Relaxed structures: GeSi3C3Sn

Biaxial strain was applied to GeSi3C3Sn in the (10-10) plane. Positive strain is tensile. Indices refer to the conventional cell of the ordered crystal (P3m1). The atoms and the rest of the lattice relaxed, so that the only stress is the imposed one.

GeSi3C3Sn (P3m1), -0.75% biaxial strain in the (10-10) plane, relaxed in PBEsol (GPAW):
{"group": "Cm", "cell": {"a": 5.827, "b": 3.323, "c": 11.417, "beta": 90.05}, "sites": [["C", "2a", 0.0001, 0, 0.0172], ["C", "2a", 0.0005, 0, 0.495], ["C", "2a", 0.169, 0.5, 0.2293], ["Ge", "2a", 0.33, 0, 0.7466], ["Si", "2a", 0.1674, 0.5, 0.0666], ["Si", "2a", 0.3332, 0, 0.5395], ["Si", "2a", 0.4993, 0.5, 0.8522], ["Sn", "2a", 0.0006, 0, 0.3016]]}

GeSi3C3Sn (P3m1), +0.75% biaxial strain in the (10-10) plane, relaxed in PBEsol (GPAW):
{"group": "Cm", "cell": {"a": 5.769, "b": 3.373, "c": 11.59, "beta": 90.04}, "sites": [["C", "2a", 0, 0, 0.0169], ["C", "2a", 0.0003, 0, 0.4945], ["C", "2a", 0.3354, 0, 0.2286], ["Ge", "2a", 0.1638, 0.5, 0.7468], ["Si", "2a", 0.1664, 0.5, 0.5398], ["Si", "2a", 0.334, 0, 0.0671], ["Si", "2a", 0.4998, 0.5, 0.8528], ["Sn", "2a", 0.0003, 0, 0.3014]]}

GeSi3C3Sn (P3m1), +1.5% biaxial strain in the (10-10) plane, relaxed in PBEsol (GPAW):
{"group": "Cm", "cell": {"a": 5.742, "b": 3.398, "c": 11.676, "beta": 90.09}, "sites": [["C", "2a", 0.0001, 0, 0.0169], ["C", "2a", 0.0009, 0, 0.4943], ["C", "2a", 0.3374, 0, 0.2283], ["Ge", "2a", 0.1608, 0.5, 0.747], ["Si", "2a", 0.1663, 0.5, 0.5397], ["Si", "2a", 0.3346, 0, 0.0674], ["Si", "2a", 0.4994, 0.5, 0.8533], ["Sn", "2a", 0.0006, 0, 0.3012]]}

GeSi3C3Sn (P3m1), +1.5% biaxial strain in the (10-10) plane, other dimensions held, relaxed in PBEsol (GPAW):
{"group": "Cm", "cell": {"a": 5.798, "b": 3.398, "c": 11.676, "beta": 90.0}, "sites": [["C", "2a", 0.1643, 0.5, 0.2285], ["C", "2a", 0.4997, 0.5, 0.4943], ["C", "2a", 0.4998, 0.5, 0.0167], ["Ge", "2a", 0.3365, 0, 0.7476], ["Si", "2a", 0.0003, 0, 0.8528], ["Si", "2a", 0.1659, 0.5, 0.0673], ["Si", "2a", 0.3336, 0, 0.5399], ["Sn", "2a", 0.4998, 0.5, 0.301]]}
